Trigonal In2Ga3AsSb4 from first principles

The starting structure is that of GaSb (F-43m), with 1/5 of the Sb replaced by As and 2/5 of the Ga replaced by In in one ordered arrangement.

r2SCAN: meta-GGA DFT (our DFT code), gave the structure
HSE06: hybrid DFT (our DFT code), at the r2SCAN geometry

Computing times, on virtual CPUs of a shared AMD EPYC server
Method | k-points | One run
r2SCAN (our DFT code) | 6×6×6 | 2.2 min on 1 CPU
MGGAC (VASP) | 6×6×6 | not given
TPSS (VASP) | 6×6×6 | not given
HSE06 (our DFT code) | 4×4×4 | 68 s on 4 CPUs
PBE0 (our DFT code) | 4×4×4 | 87 s on 4 CPUs
One run is the wall time to compute the 10-atom cell from scratch, at fixed geometry with those k-points, plus any analysis of its bands, orbitals and charges, which differs between methods.

Spin-orbit coupling is left out of the properties listed below, though the crystal holds Sb. For the thermal conductivity, force constants were fitted to randomly displaced supercells, with k-meshes of their own, for the phonons' Boltzmann equation with three-phonon, four-phonon and isotope scattering. The crystal is perfect, ordered and at its 0 K volume, and conduction and scattering by electrons are left out. With r2SCAN or PBEsol, half of about 90 measured crystals came within a fifth and nine in ten within a factor of 2, not counting the softest and most anharmonic, for which no value is given. Where a gap was too narrow for Born charges, long-range dipole forces are left out, which in tests changed a value by up to about 10%. A random alloy can conduct several times less than an ordered one, and tens of times less if its masses differ widely. A learned potential lacks long-range dipole forces, and is typically 10 to 25% from DFT.

The crystal is trigonal (R3m). Its primitive cell in POSCAR format:
In2Ga3AsSb4
1.0
-4.3951 0 0
2.1976 -3.8063 0
2.1976 1.2688 17.9539
Ga As In Sb
3 1 2 4
Direct
0.2059 0.603 0.8089
0.5969 0.7985 0.3954
0.7998 0.3999 0.1996
0.2973 0.6486 0.9459
0.9955 0.9978 0.9933
0.4024 0.2012 0.6037
0.5073 0.2536 0.7609
0.6953 0.8476 0.5429
0.8985 0.4492 0.3477
0.1011 0.0505 0.1516

At 0 K, r2SCAN finds no imaginary vibration at the zone centre, though the machine-learned potential PET-OMat-S+D3(BJ) finds a vibration that is very soft or unstable.

Property | r2SCAN | HSE06
Band gap (eV) | 0.00 | 0.21
Formation energy (eV/atom) | −0.249 | n/a
Volume per atom (Å³) | 30.03 | n/a
Mean lattice thermal conductivity at 300 K (W/(m K)) | 13.9 | n/a

It has no band gap in r2SCAN. MGGAC in the program VASP disagrees on the band gap, giving 0.77 eV. The machine-learned potential PET-OMat-S+D3(BJ) disagrees on the mean lattice thermal conductivity at 300 K, giving 5.8 W/(m K).